Relaxed structures: KF

Films of KF with (001) faces were cut to different thicknesses. Each has the bulk's composition, and bare surfaces. The in-plane lattice was held at the bulk's, and all atoms relaxed.

The (001) surface of KF (Fm-3m), 10.6 Å film, relaxed in PBEsol:
8
Lattice="3.7522 0 0 0 3.7522 0 0 0 20.9591" pbc="T T F"
F 0 0 6.54
K 1.876 1.876 6.513
F 1.876 1.876 9.139
K 0 0 9.158
F 0 0 11.82
K 1.876 1.876 11.802
K 0 0 14.446
F 1.876 1.876 14.419

The (001) surface of KF (Fm-3m), 15.9 Å film, relaxed in PBEsol:
12
Lattice="3.7522 0 0 0 3.7522 0 0 0 26.2652" pbc="T T F"
F 0 0 6.539
K 1.876 1.876 6.514
F 1.876 1.876 9.141
K 0 0 9.156
F 0 0 11.81
K 1.876 1.876 11.804
K 0 0 14.461
F 1.876 1.876 14.455
F 0 0 17.124
K 1.876 1.876 17.109
F 1.876 1.876 19.727
K 0 0 19.752

The (001) surface of KF (Fm-3m), 21.2 Å film, relaxed in PBEsol:
16
Lattice="3.7522 0 0 0 3.7522 0 0 0 31.5713" pbc="T T F"
F 0 0 6.538
K 1.876 1.876 6.513
F 1.876 1.876 9.141
K 0 0 9.155
F 0 0 11.809
K 1.876 1.876 11.804
K 0 0 14.46
F 1.876 1.876 14.458
F 0 0 17.113
K 1.876 1.876 17.112
K 0 0 19.768
F 1.876 1.876 19.762
F 0 0 22.431
K 1.876 1.876 22.416
F 1.876 1.876 25.033
K 0 0 25.058
